Relaxed structures: GeBi2Te4

In GeBi2Te4, one Ge atom in 4 was replaced by Na, Sc or Ta. All runs used one cell of 28 atoms, in which the atoms and the lattice relaxed.

Na substituting for Ge in GeBi2Te4 (R-3m), 1 in 4, relaxed in r2SCAN+rVV10:
28
Lattice="-4.349 7.5322 -0.001 -4.3457 -7.5303 -0.0002 0.0007 5.0201 13.8157" pbc="T T T"
Ge -2.199 3.793 0.003
Ge -4.371 0.026 0.059
Te -4.34 -2.523 1.647
Te -6.452 1.268 1.681
Te -2.232 1.275 1.685
Te -4.336 4.941 1.675
Bi -6.524 -1.251 3.715
Bi -4.346 2.505 3.682
Bi -4.356 -5.008 3.776
Bi -2.187 -1.25 3.751
Te -4.347 -0.021 5.475
Te -6.523 3.764 5.481
Te -2.166 3.766 5.48
Te -4.341 7.518 5.477
Te -4.341 -2.525 8.328
Te -6.529 1.247 8.324
Te -2.158 1.24 8.331
Te -4.35 5.019 8.323
Bi -2.189 6.286 10.025
Bi -4.349 2.504 10.123
Bi -6.528 6.287 10.062
Bi -4.358 10.042 10.085
Te -4.336 0.059 12.121
Te -6.46 3.717 12.13
Te -2.223 3.71 12.122
Te -4.344 7.518 12.158
Ge -2.196 1.281 13.736
Na -0.001 5.016 13.811

Na substituting for Ge in GeBi2Te4 (R-3m), 1 in 4, relaxed in rVV10:
28
Lattice="-4.4523 7.7098 0 -4.4384 -7.7018 -0.0016 -0.0021 5.1386 13.8521" pbc="T T T"
Ge -2.271 3.919 -0.001
Ge -4.463 0.078 0.08
Te -4.427 -2.598 1.694
Te -6.599 1.278 1.721
Te -2.272 1.282 1.724
Te -4.423 5.061 1.712
Bi -4.444 2.568 3.739
Bi -6.686 -1.266 3.783
Bi -2.243 -1.259 3.818
Bi -4.448 -5.104 3.854
Te -4.441 -0.017 5.564
Te -6.66 3.849 5.566
Te -2.219 3.846 5.57
Te -4.441 7.691 5.576
Te -4.435 -2.585 8.265
Te -6.668 1.279 8.27
Te -2.21 1.27 8.278
Te -4.451 5.124 8.274
Bi -2.256 6.442 9.984
Bi -6.69 6.453 10.025
Bi -4.449 2.565 10.102
Bi -4.461 10.298 10.057
Te -4.418 0.041 12.116
Te -6.616 3.795 12.13
Te -2.252 3.787 12.119
Te -4.434 7.678 12.146
Ge -2.289 1.334 13.757
Na -4.454 12.841 13.847

Sc substituting for Ge in GeBi2Te4 (R-3m), 1 in 4, relaxed in r2SCAN+rVV10:
{"group": "R-3m", "cell": {"a": 8.724, "c": 41.561}, "sites": [["Bi", "6c", 0, 0, 0.4257], ["Bi", "18h", 0.0001, 0.5001, 0.422], ["Ge", "9e", 0, 0.5, 0], ["Sc", "3a", 0, 0, 0], ["Te", "6c", 0, 0, 0.1299], ["Te", "6c", 0, 0, 0.2942], ["Te", "18h", 0.0019, 0.501, 0.8689], ["Te", "18h", 0.004, 0.502, 0.7052]]}

Sc substituting for Ge in GeBi2Te4 (R-3m), 1 in 4, relaxed in rVV10:
{"group": "R-3m", "cell": {"a": 8.915, "c": 41.509}, "sites": [["Bi", "6c", 0, 0, 0.4268], ["Bi", "18h", 0.0003, 0.5001, 0.4241], ["Ge", "9e", 0, 0.5, 0], ["Sc", "3a", 0, 0, 0], ["Te", "6c", 0, 0, 0.1328], ["Te", "6c", 0, 0, 0.2929], ["Te", "18h", 0.0011, 0.5005, 0.8667], ["Te", "18h", 0.0069, 0.5035, 0.706]]}

Ta substituting for Ge in GeBi2Te4 (R-3m), 1 in 4, spin-polarized, relaxed in r2SCAN+rVV10:
{"group": "R-3m", "cell": {"a": 8.663, "c": 41.806}, "sites": [["Bi", "6c", 0, 0, 0.4238], ["Bi", "18h", 0.0018, 0.5009, 0.5784], ["Ge", "9e", 0, 0.5, 0], ["Ta", "3a", 0, 0, 0], ["Te", "6c", 0, 0, 0.1305], ["Te", "6c", 0, 0, 0.294], ["Te", "18h", 0.0006, 0.5003, 0.1301], ["Te", "18h", 0.011, 0.5055, 0.7038]]}

Ta substituting for Ge in GeBi2Te4 (R-3m), 1 in 4, spin-polarized, relaxed in rVV10:
{"group": "R-3m", "cell": {"a": 8.898, "c": 41.378}, "sites": [["Bi", "6c", 0, 0, 0.4265], ["Bi", "18h", 0.0011, 0.5006, 0.5763], ["Ge", "9e", 0, 0.5, 0], ["Ta", "3a", 0, 0, 0], ["Te", "6c", 0, 0, 0.1333], ["Te", "6c", 0, 0, 0.2928], ["Te", "18h", 0.001, 0.5005, 0.867], ["Te", "18h", 0.015, 0.5075, 0.7042]]}
